Relaxed structures: FeP

In FeP, every P atom was replaced by B or As. Each began in the structure of FeP, and the atoms and the lattice relaxed within its symmetry.

FeB (Pnma), relaxed in PBEsol (VASP):
{"group": "Pnma", "cell": {"a": 4.602, "b": 2.522, "c": 5.492}, "sites": [["B", "4c", 0.1447, 0.25, 0.9541], ["Fe", "4c", 0.0175, 0.25, 0.3159]]}

FeAs (Pnma), held on the lattice of FeP, spin-polarized, relaxed in PBEsol (VASP):
{"group": "Pnma", "cell": {"a": 5.104, "b": 3.007, "c": 5.716}, "sites": [["As", "4c", 0.1943, 0.25, 0.9305], ["Fe", "4c", 0.0053, 0.25, 0.3015]]}
